Relaxed structures: PdCuGa

Films of PdCuGa with (100) faces were cut to different thicknesses. Each has the bulk's composition, and bare surfaces. The in-plane lattice was held at the bulk's, and all atoms relaxed.

PdCuGa (I4mm), relaxed in PBEsol (VASP):
{"group": "I4mm", "cell": {"a": 3.073, "c": 8.492}, "sites": [["Cu", "2a", 0, 0, 0.6799], ["Ga", "2a", 0, 0, 0.3337], ["Pd", "2a", 0, 0, 0.0007]]}

PdCuGa (I4mm), relaxed in WC (SIESTA):
{"group": "I4mm", "cell": {"a": 3.08, "c": 8.563}, "sites": [["Cu", "2a", 0, 0, 0.6786], ["Ga", "2a", 0, 0, 0.3347], ["Pd", "2a", 0, 0, 0.001]]}

The (100) surface of PdCuGa (I4mm), 4.6 Å film, relaxed in r2SCAN (VASP):
9
Lattice="8.5523 0 0 0 3.0846 0 0 0 16.0842" pbc="T T F"
Pd 4.341 1.542 6.419
Ga 6.973 1.542 6.483
Cu 1.61 1.542 6.774
Ga 3.135 0 8.042
Cu 5.704 0 8.042
Pd 8.44 0 8.042
Cu 1.61 1.542 9.31
Ga 6.973 1.542 9.601
Pd 4.341 1.542 9.666

The (100) surface of PdCuGa (I4mm), 4.6 Å film, relaxed in PBEsol (VASP):
9
Lattice="8.4966 0 0 0 3.0721 0 0 0 16.0842" pbc="T T F"
Pd 4.311 1.536 6.426
Ga 6.931 1.536 6.493
Cu 1.599 1.536 6.766
Ga 3.106 0 8.042
Cu 5.662 0 8.042
Pd 8.397 0 8.042
Cu 1.599 1.536 9.318
Ga 6.931 1.536 9.591
Pd 4.311 1.536 9.658

The (100) surface of PdCuGa (I4mm), 4.6 Å film, relaxed in WC (SIESTA):
9
Lattice="8.5622 0 0 0 3.0805 0 0 0 16.0842" pbc="T T F"
Pd 4.35 1.54 6.423
Ga 7.003 1.54 6.467
Cu 1.579 1.54 6.754
Ga 3.136 0 8.042
Cu 5.711 0 8.042
Pd 8.465 0 8.042
Cu 1.579 1.54 9.33
Ga 7.003 1.54 9.617
Pd 4.35 1.54 9.662

The (100) surface of PdCuGa (I4mm), 6.2 Å film, relaxed in r2SCAN (VASP):
12
Lattice="8.5523 0 0 0 3.0846 0 0 0 17.6263" pbc="T T F"
Ga 6.857 1.542 6.515
Pd 4.397 1.542 6.581
Cu 1.71 1.542 6.732
Pd 8.436 0 7.723
Ga 3.064 0 8.067
Cu 5.713 0 8.303
Cu 1.437 1.542 9.323
Ga 7.34 1.542 9.559
Pd 4.159 1.542 9.904
Cu 5.986 0 10.894
Pd 0.121 0 11.045
Ga 2.581 0 11.111

The (100) surface of PdCuGa (I4mm), 6.2 Å film, relaxed in PBEsol (VASP):
12
Lattice="8.4966 0 0 0 3.0721 0 0 0 17.6263" pbc="T T F"
Ga 6.819 1.536 6.514
Pd 4.364 1.536 6.594
Cu 1.694 1.536 6.729
Pd 8.388 0 7.738
Ga 3.038 0 8.074
Cu 5.678 0 8.299
Cu 1.429 1.536 9.327
Ga 7.286 1.536 9.552
Pd 4.14 1.536 9.888
Cu 5.942 0 10.898
Pd 0.116 0 11.032
Ga 2.571 0 11.112

The (100) surface of PdCuGa (I4mm), 6.2 Å film, relaxed in WC (SIESTA):
12
Lattice="8.5622 0 0 0 3.0805 0 0 0 17.6263" pbc="T T F"
Ga 6.882 1.54 6.471
Pd 4.4 1.54 6.569
Cu 1.684 1.54 6.721
Pd 8.452 0 7.731
Ga 3.082 0 8.076
Cu 5.713 0 8.294
Cu 1.432 1.54 9.333
Ga 7.363 1.54 9.55
Pd 4.171 1.54 9.895
Cu 5.965 0 10.905
Pd 0.119 0 11.058
Ga 2.601 0 11.155

The (100) surface of PdCuGa (I4mm), 7.7 Å film, relaxed in r2SCAN (VASP):
15
Lattice="8.5523 0 0 0 3.0846 0 0 0 19.1684" pbc="T T F"
Cu 1.642 1.542 6.493
Ga 6.94 1.542 6.513
Pd 4.428 1.542 6.672
Pd 0.003 0 7.764
Ga 2.829 0 7.941
Cu 5.823 0 8.298
Cu 1.397 1.542 9.584
Pd 4.069 1.542 9.584
Ga 7.406 1.542 9.584
Cu 5.823 0 10.871
Ga 2.829 0 11.227
Pd 0.003 0 11.405
Pd 4.428 1.542 12.497
Cu 1.642 1.542 12.676
Ga 6.94 1.542 12.656

The (100) surface of PdCuGa (I4mm), 7.7 Å film, relaxed in PBEsol (VASP):
15
Lattice="8.4966 0 0 0 3.0721 0 0 0 19.1684" pbc="T T F"
Cu 1.633 1.536 6.477
Ga 6.892 1.536 6.522
Pd 4.387 1.536 6.707
Pd 0.018 0 7.769
Ga 2.79 0 7.959
Cu 5.792 0 8.308
Cu 1.389 1.536 9.584
Pd 4.05 1.536 9.584
Ga 7.372 1.536 9.584
Cu 5.792 0 10.86
Ga 2.79 0 11.209
Pd 0.018 0 11.399
Pd 4.387 1.536 12.462
Ga 6.892 1.536 12.646
Cu 1.633 1.536 12.691

The (100) surface of PdCuGa (I4mm), 7.7 Å film, relaxed in WC (SIESTA):
15
Lattice="8.5622 0 0 0 3.0805 0 0 0 19.1684" pbc="T T F"
Cu 1.603 1.54 6.499
Ga 6.972 1.54 6.481
Pd 4.435 1.54 6.671
Pd 0.013 0 7.794
Ga 2.846 0 7.952
Cu 5.812 0 8.294
Cu 1.408 1.54 9.584
Pd 4.085 1.54 9.584
Ga 7.412 1.54 9.584
Cu 5.812 0 10.874
Ga 2.846 0 11.217
Pd 0.013 0 11.374
Pd 4.435 1.54 12.498
Cu 1.603 1.54 12.669
Ga 6.972 1.54 12.688
